Computed properties of Zr8AgAuIn2 (C2/m)

Zr8AgAuIn2 was derived from Zr4AgIn (Cmmm) by replacing 50% of the Ag by Au in an ordered pattern.

The geometry is from r2SCAN (our DFT code, 500 eV cutoff) under symmetry constraints. Values from the hybrid HSE06 (our DFT code), PBEsol (our DFT code) and the machine-learned potential MACE-MPA-0 follow a separate relaxation.

Computing times, on virtual CPUs of a shared AMD EPYC server
Method | k-points | One run
r2SCAN (our DFT code) | 5×5×5 | 89 s on 1 CPU
PBEsol (our DFT code) | 5×5×5 | 49 s on 1 CPU
LAK (VASP) | 5×5×5 | not given
MN15-L (VASP) | 5×5×5 | not given
HISS (our DFT code) | 5×5×5 | 56 s on 8 CPUs
HSE06 (our DFT code) | 5×5×5 | 53 s on 8 CPUs
MACE-MPA-0 | n/a | under 1 s on 1 CPU
One run is the wall time to compute the 12-atom cell from scratch, at fixed geometry with those k-points, plus any analysis of its bands, orbitals and charges, which differs between methods.

HSE06 tends to make a metal's bands too wide and its moments too large, so a GGA is often nearer to measurement. The density of states is a broadened average over interpolated bands, and can be 20% or more from the value at the Fermi level itself. The k-mesh alone can make changes of about 3% in the density of states, so its trend here is hardly resolved.

data_Zr8AgAuIn2
_symmetry_space_group_name_H-M 'C2/m'
_symmetry_Int_Tables_number 12
_cell_length_a 8.696
_cell_length_b 8.717
_cell_length_c 7.198
_cell_angle_alpha 90
_cell_angle_beta 107.57
_cell_angle_gamma 90
loop_
_atom_site_label
_atom_site_fract_x
_atom_site_fract_y
_atom_site_fract_z
Zr1 0.1664 0 0.6693
Zr2 0.3325 0 0.3332
Zr3 0.0823 0.2493 0.33
Au1 0 0 0
Ag1 0 0.5 0
In1 0.25 0.25 0

At 0 K, r2SCAN finds no imaginary vibration at the zone centre.

Property | r2SCAN | HSE06 | PBEsol | MACE-MPA-0
Formation energy (eV/atom) | −0.260 | −0.245 | −0.263 | −0.237
Volume per atom (Å³) | 21.67 | 21.80 | 20.85 | 21.94
Bulk modulus (GPa) | n/a | 98 | 105 | 97
Density of states within 0.4 eV of E_F (states/eV per atom) | 0.86 | 0.64 | 0.90 | n/a
Shear modulus (GPa) | n/a | n/a | 36 | 33
Debye temperature from elasticity (K) | n/a | n/a | 251 | 242

It has no band gap in r2SCAN, and the states at the Fermi level are mainly Zr d. It has none in HISS or HSE06 either.